Relaxed structures: Ni3Mn

In Ni3Mn, every Ni atom was replaced by Co, Pd or Pt. Each began in the structure of Ni3Mn, and the atoms and the lattice relaxed within its symmetry.

Pd3Mn (Pm-3m), held on the lattice of Ni3Mn, spin-polarized, relaxed in PBE (VASP):
{"group": "Pm-3m", "cell": {"a": 3.566}, "sites": [["Mn", "1a", 0, 0, 0], ["Pd", "3c", 0, 0.5, 0.5]]}
